Relaxed structures: Mn4NiPd19Ga4

A second Ni atom was put on Pd sites at different distances from the first, in Ni-doped MnPd5Ga. All runs used one cell of 28 atoms, in which the atoms and the lattice relaxed.

Mn4NiPd19Ga4 (I4/mmm), spin-polarized, relaxed in r2SCAN:
{"group": "I4/mmm", "cell": {"a": 8.006, "c": 13.467}, "sites": [["Ga", "4d", 0, 0.5, 0.25], ["Ga", "4e", 0, 0, 0.2485], ["Mn", "8h", 0.2471, 0.2471, 0.5], ["Ni", "2a", 0, 0, 0], ["Pd", "2b", 0, 0, 0.5], ["Pd", "4c", 0, 0.5, 0], ["Pd", "16n", 0, 0.2466, 0.1345], ["Pd", "16n", 0, 0.2505, 0.3584]]}

Mn4NiPd19Ga4 (I4/mmm), spin-polarized, relaxed in PBEsol:
{"group": "I4/mmm", "cell": {"a": 7.846, "c": 13.583}, "sites": [["Ga", "4d", 0, 0.5, 0.25], ["Ga", "4e", 0, 0, 0.2494], ["Mn", "8h", 0.2497, 0.2497, 0], ["Ni", "2a", 0, 0, 0], ["Pd", "2b", 0, 0, 0.5], ["Pd", "4c", 0, 0.5, 0], ["Pd", "16n", 0, 0.247, 0.1347], ["Pd", "16n", 0, 0.2505, 0.3608]]}

Mn2NiPd9Ga2 (Cm), close pair, spin-polarized, relaxed in r2SCAN:
{"group": "Cm", "cell": {"a": 15.675, "b": 7.997, "c": 7.906, "beta": 120.28}, "sites": [["Ga", "2a", 0.0019, 0.5, 0.9994], ["Ga", "2a", 0.0021, 0.5, 0.5035], ["Ga", "2a", 0.4983, 0.5, 0.5017], ["Ga", "2a", 0.4993, 0.5, 0.9963], ["Mn", "4b", 0.2479, 0.2459, 0.5005], ["Mn", "4b", 0.2517, 0.2485, 0.9994], ["Ni", "2a", 0.1217, 0.5, 0.88], ["Ni", "2a", 0.2479, 0.5, 0.2348], ["Pd", "2a", 0.1069, 0, 0.3564], ["Pd", "2a", 0.11, 0, 0.8608], ["Pd", "2a", 0.1162, 0.5, 0.3628], ["Pd", "2a", 0.2472, 0.5, 0.7564], ["Pd", "2a", 0.2494, 0, 0.251], ["Pd", "2a", 0.25, 0, 0.7487], ["Pd", "2a", 0.3795, 0.5, 0.6257], ["Pd", "2a", 0.3877, 0.5, 0.1403], ["Pd", "2a", 0.3919, 0, 0.1425], ["Pd", "2a", 0.3933, 0, 0.6421], ["Pd", "4b", 0.1083, 0.2527, 0.6179], ["Pd", "4b", 0.1147, 0.2572, 0.1053], ["Pd", "4b", 0.385, 0.253, 0.3859], ["Pd", "4b", 0.3909, 0.2508, 0.8898]]}

Mn2NiPd9Ga2 (Cm), close pair, spin-polarized, relaxed in PBEsol:
{"group": "Cm", "cell": {"a": 15.727, "b": 7.818, "c": 7.721, "beta": 119.38}, "sites": [["Ga", "2a", 0, 0, 0.0056], ["Ga", "2a", 0.0018, 0.5, 0.5196], ["Ga", "2a", 0.0022, 0.5, 0.9834], ["Ga", "2a", 0.4998, 0.5, 0.4946], ["Mn", "4b", 0.2475, 0.2559, 0.4957], ["Mn", "4b", 0.2506, 0.2507, 0.0014], ["Ni", "2a", 0.1294, 0.5, 0.8842], ["Ni", "2a", 0.2485, 0.5, 0.2492], ["Pd", "2a", 0.1068, 0, 0.8578], ["Pd", "2a", 0.1096, 0.5, 0.3568], ["Pd", "2a", 0.1152, 0, 0.3648], ["Pd", "2a", 0.2483, 0.5, 0.7475], ["Pd", "2a", 0.2493, 0, 0.2395], ["Pd", "2a", 0.2493, 0, 0.7591], ["Pd", "2a", 0.3796, 0, 0.6291], ["Pd", "2a", 0.3824, 0.5, 0.1355], ["Pd", "2a", 0.3857, 0.5, 0.6327], ["Pd", "2a", 0.3961, 0, 0.1465], ["Pd", "4b", 0.1107, 0.2535, 0.6191], ["Pd", "4b", 0.1146, 0.2565, 0.1065], ["Pd", "4b", 0.3855, 0.2519, 0.3858], ["Pd", "4b", 0.389, 0.25, 0.8885]]}

Mn2NiPd9Ga2 (Cmmm), middle pair, spin-polarized, relaxed in r2SCAN:
{"group": "Cmmm", "cell": {"a": 8.136, "b": 13.044, "c": 4.037}, "sites": [["Ga", "4j", 0, 0.2463, 0.5], ["Mn", "4g", 0.2381, 0.5, 0], ["Ni", "2d", 0, 0, 0.5], ["Pd", "2c", 0, 0.5, 0.5], ["Pd", "4i", 0, 0.1254, 0], ["Pd", "4i", 0, 0.354, 0], ["Pd", "8q", 0.2469, 0.1367, 0.5]]}

Mn2NiPd9Ga2 (Cmmm), middle pair, spin-polarized, relaxed in PBEsol:
{"group": "Cmmm", "cell": {"a": 7.87, "b": 13.417, "c": 3.92}, "sites": [["Ga", "4j", 0, 0.2487, 0.5], ["Mn", "4g", 0.2483, 0.5, 0], ["Ni", "2d", 0, 0, 0.5], ["Pd", "2c", 0, 0.5, 0.5], ["Pd", "4i", 0, 0.1297, 0], ["Pd", "4i", 0, 0.3593, 0], ["Pd", "8q", 0.2468, 0.1358, 0.5]]}

Mn2NiPd9Ga2 (Cm), far pair, spin-polarized, relaxed in r2SCAN:
{"group": "Cm", "cell": {"a": 15.702, "b": 7.975, "c": 7.889, "beta": 120.09}, "sites": [["Ga", "2a", 0.0002, 0, 0.9984], ["Ga", "2a", 0.0004, 0.5, 0.9918], ["Ga", "2a", 0.0004, 0, 0.5021], ["Ga", "2a", 0.0022, 0.5, 0.5121], ["Mn", "4b", 0.248, 0.253, 0.4963], ["Mn", "4b", 0.2514, 0.2516, 0.0031], ["Ni", "2a", 0.1164, 0.5, 0.8662], ["Ni", "2a", 0.2502, 0, 0.752], ["Pd", "2a", 0.1075, 0.5, 0.3579], ["Pd", "2a", 0.1144, 0, 0.3689], ["Pd", "2a", 0.1152, 0, 0.8615], ["Pd", "2a", 0.2481, 0.5, 0.7544], ["Pd", "2a", 0.2482, 0.5, 0.2421], ["Pd", "2a", 0.2494, 0, 0.2483], ["Pd", "2a", 0.3833, 0, 0.6365], ["Pd", "2a", 0.3879, 0, 0.1344], ["Pd", "2a", 0.388, 0.5, 0.6387], ["Pd", "2a", 0.3924, 0.5, 0.1417], ["Pd", "4b", 0.1085, 0.2525, 0.0997], ["Pd", "4b", 0.1135, 0.25, 0.6212], ["Pd", "4b", 0.3854, 0.2473, 0.885], ["Pd", "4b", 0.391, 0.2488, 0.3912]]}

Mn2NiPd9Ga2 (Cm), far pair, spin-polarized, relaxed in PBEsol:
{"group": "Cm", "cell": {"a": 15.702, "b": 7.831, "c": 7.713, "beta": 119.34}, "sites": [["Ga", "2a", 0.0004, 0, 0.4938], ["Ga", "2a", 0.0012, 0, 0.0078], ["Ga", "2a", 0.0014, 0.5, 0.98], ["Ga", "2a", 0.0019, 0.5, 0.5244], ["Mn", "4b", 0.2474, 0.2559, 0.498], ["Mn", "4b", 0.2507, 0.2468, 0.9988], ["Ni", "2a", 0.126, 0.5, 0.8759], ["Ni", "2a", 0.2497, 0, 0.7624], ["Pd", "2a", 0.1042, 0.5, 0.3546], ["Pd", "2a", 0.1111, 0, 0.8573], ["Pd", "2a", 0.1204, 0, 0.3744], ["Pd", "2a", 0.2484, 0.5, 0.7458], ["Pd", "2a", 0.2486, 0.5, 0.2509], ["Pd", "2a", 0.2493, 0, 0.2391], ["Pd", "2a", 0.3738, 0, 0.6278], ["Pd", "2a", 0.3854, 0.5, 0.1347], ["Pd", "2a", 0.391, 0.5, 0.6417], ["Pd", "2a", 0.3923, 0, 0.1392], ["Pd", "4b", 0.1107, 0.2527, 0.1026], ["Pd", "4b", 0.1136, 0.2508, 0.6207], ["Pd", "4b", 0.3857, 0.2472, 0.8853], ["Pd", "4b", 0.3892, 0.2484, 0.3897]]}

MnPd5Ga (P4/mmm), spin-polarized, relaxed in r2SCAN:
{"group": "P4/mmm", "cell": {"a": 3.988, "c": 6.845}, "sites": [["Ga", "1d", 0.5, 0.5, 0.5], ["Mn", "1a", 0, 0, 0], ["Pd", "1c", 0.5, 0.5, 0], ["Pd", "4i", 0, 0.5, 0.2794]]}
